Relaxed structures: WO3

In WO3, one O atom in 18 (next to 1 W) was replaced by P or Cl. All runs used one cell of 24 atoms, in which the atoms and the lattice relaxed.

P substituting for O (next to 1 W) in WO3 (P63/mcm), 1 in 18, spin-polarized, relaxed in r2SCAN:
24
Lattice="7.5962 0.0974 0 -3.7144 6.6579 0 0 0 7.4588" pbc="T T T"
O 2.562 1.46 1.865
O 5.161 1.457 1.865
O 0.107 2.802 1.865
W -1.631 3.067 1.865
W 2.212 3.172 1.865
O 3.875 3.714 1.865
O 1.451 5.177 1.865
P -1.92 5.561 1.865
W 0.348 6.542 1.865
O -1.805 3.276 3.738
O 1.956 3.353 3.739
O 0.144 6.643 3.741
W 3.821 0.366 5.594
O 2.468 1.502 5.594
O 5.125 1.54 5.594
O 0.016 2.968 5.594
W 1.694 3.541 5.594
W -1.998 3.627 5.594
O 3.832 3.925 5.594
O -1.404 5.286 5.594
O 1.368 5.278 5.594
O 1.956 3.353 7.449
O 0.144 6.643 7.447
O -1.805 3.276 7.451

Cl substituting for O (next to 1 W) in WO3 (P63/mcm), 1 in 18, relaxed in r2SCAN:
24
Lattice="7.4609 0.2804 0 -3.4863 6.5664 0 0 0 7.5092" pbc="T T T"
O 3.844 0.182 0.005
O 1.953 3.407 0.005
O 5.711 3.518 0.01
W 3.893 0.156 1.877
O 2.54 1.547 1.877
O 5.264 1.465 1.877
O 0.05 2.802 1.877
W 1.813 3.244 1.877
W 5.537 3.312 1.877
O 3.794 3.719 1.877
O 1.368 5.176 1.877
Cl -1.734 5.522 1.877
O 3.844 0.182 3.75
O 1.953 3.407 3.75
O 5.711 3.518 3.745
W 3.918 0.429 5.632
O 2.536 1.601 5.632
O 5.214 1.596 5.632
O 0.159 2.944 5.632
W -1.544 3.524 5.632
W 2.104 3.579 5.632
O 3.877 3.942 5.632
O -1.187 5.234 5.632
O 1.51 5.302 5.632

Cl substituting for O (next to 1 W) in WO3 (P63/mcm), 1 in 18, relaxed in PBEsol:
24
Lattice="7.4354 0.2544 0 -3.4966 6.5471 0 0 0 7.5352" pbc="T T T"
O 3.824 0.165 0.008
O 1.937 3.381 0.005
O 5.684 3.491 0.01
W 3.854 0.167 1.884
O 2.531 1.542 1.884
O 5.241 1.454 1.884
O 0.043 2.817 1.884
W 1.828 3.278 1.884
W 5.543 3.295 1.884
O 3.774 3.703 1.884
O 1.36 5.165 1.884
Cl -1.756 5.508 1.884
O 3.824 0.165 3.76
O 1.937 3.381 3.763
O 5.684 3.491 3.758
W 3.904 0.364 5.651
O 2.516 1.568 5.651
O 5.183 1.571 5.651
O 0.143 2.914 5.651
W -1.581 3.496 5.651
W 2.062 3.499 5.651
O 3.854 3.894 5.651
O -1.179 5.213 5.651
O 1.486 5.258 5.651
